Computed properties of Zr4CO3 (P2/m)

This crystal was built from Zr4CN3 (P2/m; itself made from ZrN by substitution) by replacing N by O.

r2SCAN: meta-GGA DFT, gave the structure
PBEsol: plane-wave DFT, relaxed for itself
MACE-MPA-0: machine-learned potential, relaxed for itself

Computing times, on virtual CPUs of a shared Intel Xeon server
Method | k-points | One run
r2SCAN | 7×12×7 | 2.6 min on 1 CPU
PBEsol | 7×12×7 | 2 min on 1 CPU
r2SCAN+SOC | 7×12×7 | 2.3 min on 8 CPUs
HSE06 | 6×10×6 | 90 s on 4 CPUs
MACE-MPA-0 | n/a | under 1 s on 1 CPU
One run is the wall time to compute the 8-atom cell from scratch, at fixed geometry with those k-points, plus any analysis of its bands, orbitals and charges, which differs between methods.

The formation energy's elemental references include diamond-cubic C. The resistivity is only the part that phonons cause in a perfect, ordered crystal, by the Boltzmann equation with harmonic phonons and no thermal expansion. In tests, half of 74 compounds measured 1.1 to 2 times r2SCAN's value, or 1.2 to 2.1 times PBEsol's, in part from their defects. A quarter measured more, carbides often several times as much, and a few about a third less than was computed. Oxides are less sure: in IrO₂, both functionals give only about a quarter of a clean crystal's value. The mean over directions is the inverse of the mean conductivity, and is near a polycrystal's value.

The crystal is monoclinic, P2/m (No. 10), with a = 5.457 Å, b = 3.161 Å, c = 5.723 Å, β = 90.1°. Its sites are C 1g (1/2, 0, 1/2); O 1d (1/2, 0, 0), 1b (0, 1/2, 0), 1f (0, 1/2, 1/2); Zr 2n (0.337, 1/2, 0.261), 2m (0.173, 0, 0.747).

At 0 K, r2SCAN finds no imaginary vibration in a supercell of 128 atoms.

Property | r2SCAN | PBEsol | MACE-MPA-0
Formation energy (eV/atom) | −2.305 | −2.215 | −2.118
Volume per atom (Å³) | 12.34 | 12.02 | 12.76
Resistivity from phonons at 300 K (mean over directions), in μΩ cm | 35.9 | 27.8 | n/a
Bulk modulus (GPa) | n/a | 223 | 204

It has no band gap in r2SCAN, and the states at the Fermi level are mainly Zr d. It has none in HSE06 either.